Relaxed structures: Mo3ReS8

Biaxial strain was applied to Mo3ReS8 in the (0001) plane. Positive strain is tensile. The atoms and the rest of the lattice relaxed, so that the only stress is the imposed one.

Mo3ReS8 (P-6m2), -1% biaxial strain in the (0001) plane, spin-polarized, relaxed in PBE+D3(BJ) (GPAW):
{"group": "P-6m2", "cell": {"a": 3.114, "c": 24.109}, "sites": [["Mo", "1b", 0, 0, 0.5], ["Mo", "2h", "1/3", "2/3", 0.249], ["Re", "1a", 0, 0, 0], ["S", "2g", 0, 0, 0.1834], ["S", "2g", 0, 0, 0.3144], ["S", "2h", "1/3", "2/3", 0.0659], ["S", "2h", "1/3", "2/3", 0.4345]]}

Mo3ReS8 (P-6m2), +1% biaxial strain in the (0001) plane, spin-polarized, relaxed in PBE+D3(BJ) (GPAW):
{"group": "P-6m2", "cell": {"a": 3.177, "c": 23.866}, "sites": [["Mo", "1b", 0, 0, 0.5], ["Mo", "2h", "1/3", "2/3", 0.2482], ["Re", "1a", 0, 0, 0], ["S", "2g", 0, 0, 0.1829], ["S", "2g", 0, 0, 0.3134], ["S", "2h", "1/3", "2/3", 0.0642], ["S", "2h", "1/3", "2/3", 0.4348]]}

Mo3ReS8 (P-6m2), +2% biaxial strain in the (0001) plane, spin-polarized, relaxed in PBE+D3(BJ) (GPAW):
{"group": "P-6m2", "cell": {"a": 3.209, "c": 23.772}, "sites": [["Mo", "1b", 0, 0, 0.5], ["Mo", "2h", "1/3", "2/3", 0.248], ["Re", "1a", 0, 0, 0], ["S", "2g", 0, 0, 0.183], ["S", "2g", 0, 0, 0.3131], ["S", "2h", "1/3", "2/3", 0.0635], ["S", "2h", "1/3", "2/3", 0.435]]}

Mo3ReS8 (P-6m2), +2% biaxial strain in the (0001) plane, other dimensions held, spin-polarized, relaxed in PBE+D3(BJ) (GPAW):
{"group": "P-6m2", "cell": {"a": 3.209, "c": 23.972}, "sites": [["Mo", "1b", 0, 0, 0.5], ["Mo", "2h", "1/3", "2/3", 0.248], ["Re", "1a", 0, 0, 0], ["S", "2g", 0, 0, 0.1834], ["S", "2g", 0, 0, 0.3125], ["S", "2h", "1/3", "2/3", 0.063], ["S", "2h", "1/3", "2/3", 0.4354]]}
